Relaxed structures: SnSi6C7

In SnSi6C7, every Sn atom was replaced by Ti, Ge or Pb. Each began in the structure of SnSi6C7, and the atoms and the lattice relaxed within its symmetry.

SnSi6C7 (R3m), relaxed in r2SCAN:
{"group": "R3m", "cell": {"a": 3.148, "c": 54.33}, "sites": [["C", "3a", 0, 0, 0.1534], ["C", "3a", 0, 0, 0.2454], ["C", "3a", 0, 0, 0.3943], ["C", "3a", 0, 0, 0.5328], ["C", "3a", 0, 0, 0.6815], ["C", "3a", 0, 0, 0.7739], ["C", "3a", 0, 0, 0.9697], ["Si", "3a", 0, 0, 0.0035], ["Si", "3a", 0, 0, 0.1881], ["Si", "3a", 0, 0, 0.4291], ["Si", "3a", 0, 0, 0.5677], ["Si", "3a", 0, 0, 0.7163], ["Si", "3a", 0, 0, 0.8087], ["Sn", "3a", 0, 0, 0.2858]]}

TiSi6C7 (R3m), relaxed in r2SCAN:
{"group": "R3m", "cell": {"a": 3.105, "c": 53.889}, "sites": [["C", "3a", 0, 0, 0.0325], ["C", "3a", 0, 0, 0.2261], ["C", "3a", 0, 0, 0.3194], ["C", "3a", 0, 0, 0.4663], ["C", "3a", 0, 0, 0.6062], ["C", "3a", 0, 0, 0.7531], ["C", "3a", 0, 0, 0.8461], ["Si", "3a", 0, 0, 0.1909], ["Si", "3a", 0, 0, 0.2843], ["Si", "3a", 0, 0, 0.4309], ["Si", "3a", 0, 0, 0.571], ["Si", "3a", 0, 0, 0.811], ["Si", "3a", 0, 0, 0.9977], ["Ti", "3a", 0, 0, 0.7146]]}

GeSi6C7 (R3m), relaxed in r2SCAN:
{"group": "R3m", "cell": {"a": 3.1, "c": 53.252}, "sites": [["C", "3a", 0, 0, 0.0342], ["C", "3a", 0, 0, 0.2262], ["C", "3a", 0, 0, 0.3207], ["C", "3a", 0, 0, 0.4652], ["C", "3a", 0, 0, 0.6069], ["C", "3a", 0, 0, 0.7514], ["C", "3a", 0, 0, 0.8457], ["Ge", "3a", 0, 0, 0.714], ["Si", "3a", 0, 0, 0.1907], ["Si", "3a", 0, 0, 0.2852], ["Si", "3a", 0, 0, 0.4296], ["Si", "3a", 0, 0, 0.5713], ["Si", "3a", 0, 0, 0.8102], ["Si", "3a", 0, 0, 0.999]]}

PbSi6C7 (R3m), relaxed in r2SCAN:
{"group": "R3m", "cell": {"a": 3.164, "c": 54.931}, "sites": [["C", "3a", 0, 0, 0.0284], ["C", "3a", 0, 0, 0.226], ["C", "3a", 0, 0, 0.3173], ["C", "3a", 0, 0, 0.4682], ["C", "3a", 0, 0, 0.6051], ["C", "3a", 0, 0, 0.7565], ["C", "3a", 0, 0, 0.8471], ["Pb", "3a", 0, 0, 0.7146], ["Si", "3a", 0, 0, 0.1916], ["Si", "3a", 0, 0, 0.283], ["Si", "3a", 0, 0, 0.4337], ["Si", "3a", 0, 0, 0.5706], ["Si", "3a", 0, 0, 0.8127], ["Si", "3a", 0, 0, 0.9952]]}

GeSi6C7 (R3m), held on the lattice of SnSi6C7, relaxed in r2SCAN:
{"group": "R3m", "cell": {"a": 3.148, "c": 54.331}, "sites": [["C", "3a", 0, 0, 0.0341], ["C", "3a", 0, 0, 0.2261], ["C", "3a", 0, 0, 0.3206], ["C", "3a", 0, 0, 0.4652], ["C", "3a", 0, 0, 0.6068], ["C", "3a", 0, 0, 0.7514], ["C", "3a", 0, 0, 0.8457], ["Ge", "3a", 0, 0, 0.714], ["Si", "3a", 0, 0, 0.1907], ["Si", "3a", 0, 0, 0.2852], ["Si", "3a", 0, 0, 0.4296], ["Si", "3a", 0, 0, 0.5713], ["Si", "3a", 0, 0, 0.8102], ["Si", "3a", 0, 0, 0.999]]}
